Relaxed structures: Mg4ZnO5

The amount of Li in Mg4ZnO5 was varied, by putting it in place of one Mg atom (site 1 of 2) in cells of 30, 20 and 10 atoms. In each cell the atoms and the lattice relaxed.

Li substituting for Mg (site 1 of 2) in Mg4ZnO5 (C2/m), 8.33% Li, spin-polarized, relaxed in PBEsol (VASP):
30
Lattice="4.9426 -4.468 -0.0039 4.9426 4.468 -0.0039 -3.5996 0 6.3536" pbc="T T T"
O 0.021 0 0.044
Mg 3.611 -2.995 0.621
Mg 3.601 0 0.632
Mg 3.611 2.995 0.621
O 7.184 0 1.243
O 2.256 -1.492 1.261
O 2.256 1.492 1.261
Mg 5.865 -1.482 1.91
Mg 0.926 0 1.913
Mg 5.865 1.482 1.91
O 4.526 -2.977 2.529
O 4.488 0 2.507
O 4.526 2.977 2.529
Zn 3.176 -1.473 3.189
Zn 8.064 0 3.185
Zn 3.176 1.473 3.189
O 1.812 -2.937 3.786
O 1.754 0 3.821
O 1.812 2.937 3.786
Mg 0.416 -1.517 4.451
Li 5.327 0 4.468
Mg 0.416 1.517 4.451
O 4.005 -1.522 5.102
O -0.904 0 5.098
O 4.005 1.522 5.102
Mg 2.653 -2.998 5.689
Mg 2.702 0 5.681
Mg 2.653 2.998 5.689
O 1.339 -1.491 6.348
O 1.339 1.491 6.348

Li substituting for Mg (site 1 of 2) in Mg4ZnO5 (C2/m), 12.5% Li, spin-polarized, relaxed in PBEsol (VASP):
20
Lattice="-4.9416 1.4885 0.0006 -0.0027 5.9449 -0.0018 -1.3455 -1.4837 -6.3419" pbc="T T T"
O -6.266 5.947 -6.3
Mg -2.683 -0.015 -5.727
Mg -2.677 2.992 -5.723
O -4.03 1.494 -5.07
O -4.036 4.458 -5.096
Mg -5.366 2.966 -4.429
Mg -5.362 5.96 -4.424
O -1.794 0.001 -3.839
O -1.767 2.973 -3.81
Zn -3.105 4.479 -3.157
Zn -3.141 1.473 -3.143
O -4.471 3.025 -2.568
O -4.482 5.907 -2.553
Li -0.968 -0.007 -1.875
Mg -0.934 2.977 -1.89
O -2.282 1.515 -1.254
O -2.281 4.431 -1.239
Mg -3.64 2.959 -0.66
Mg -3.607 5.96 -0.673
O -0.008 2.972 -0.002

Li substituting for Mg (site 1 of 2) in Mg4ZnO5 (C2/m), 25% Li, spin-polarized, relaxed in PBEsol (VASP):
10
Lattice="0 -2.9696 0 -4.9332 1.4848 0.0086 -1.3343 1.4848 -6.3066" pbc="T T T"
O -6.256 0 -6.259
Mg -2.664 0 -5.724
O -4.008 1.485 -5.037
Mg -5.345 0 -4.377
O -1.78 0 -3.806
Zn -3.075 -1.485 -3.119
O -4.402 0 -2.57
Li -0.988 0 -1.847
O -2.312 -1.485 -1.234
Mg -3.642 0 -0.665

Li substituting for Mg (site 1 of 2) in Mg4ZnO5 (C2/m), 25% Li, spin-polarized, relaxed in r2SCAN (VASP):
10
Lattice="0 -2.9597 0 -4.9376 1.4799 0.0226 -1.3175 1.4799 -6.2752" pbc="T T T"
O -6.247 0 -6.216
Mg -2.642 0 -5.691
O -3.99 1.48 -4.998
Mg -5.343 0 -4.342
O -1.76 0 -3.785
Zn -3.062 -1.48 -3.104
O -4.394 0 -2.549
Li -0.988 0 -1.836
O -2.325 -1.48 -1.221
Mg -3.652 0 -0.648
